Computed properties of WHfS2Se2 (Pm)

This crystal was built from WMoS2Se2 (Pm; itself made from MoSe2 by substitution) by replacing Mo by Hf.

How was it computed?
The geometry is from r2SCAN+D3(BJ) (VASP, 450 eV cutoff) under symmetry constraints. Single-point runs followed with optB86b-vdW (VASP). Values from PBE+D3(BJ) (GPAW) follow a separate relaxation.

Computing times, on virtual CPUs of a shared server
Method | k-points | One run
r2SCAN+D3(BJ) (VASP) | 5×10×3 | not given
r2SCAN+D3(BJ) (GPAW) | 5×10×3 | 4.9 min on 8 CPUs
PBE+D3(BJ) (GPAW) | 5×10×3 | 3.2 min on 4 CPUs
optB86b-vdW (VASP) | 5×10×3 | not given
r2SCAN+rVV10 (VASP) | 5×10×3 | not given
One run is the wall time to compute the 12-atom cell from scratch, at fixed geometry with those k-points, plus any analysis of its bands, orbitals and charges, which differs between methods.

The density of states is a broadened average over interpolated bands, and can be 20% or more from the value at the Fermi level itself. The formation energy's elemental references include the S8 molecule.

Where are the atoms?
data_WHfS2Se2
_symmetry_space_group_name_H-M 'Pm'
_symmetry_Int_Tables_number 6
_cell_length_a 6.582
_cell_length_b 3.37
_cell_length_c 11.715
_cell_angle_alpha 90
_cell_angle_beta 104.73
_cell_angle_gamma 90
loop_
_atom_site_label
_atom_site_fract_x
_atom_site_fract_y
_atom_site_fract_z
S1 0.9543 0 0.2036
S2 0.3541 0 0.1217
S3 0.2138 0.5 0.4641
S4 0.4617 0 0.6969
Se1 0.6467 0.5 0.3709
Se2 0.8809 0 0.6163
Se3 0.6907 0.5 0.9713
Se4 0.1431 0.5 0.88
Hf1 0.33 0 0.3383
Hf2 0.8274 0 0.8378
W1 0.5799 0.5 0.5776
W2 0.0808 0.5 0.0889

What does the calculation predict?
Method | Formation energy (eV/atom) | Volume per atom (Å³) | Density of states within 0.4 eV of E_F (states/eV per atom)
r2SCAN+D3(BJ) | −1.022 | 20.94 | 0.48
PBE+D3(BJ) | −0.933 | 20.19 | 0.54
optB86b-vdW | n/a | n/a | 0.54

It has no band gap in r2SCAN+D3(BJ).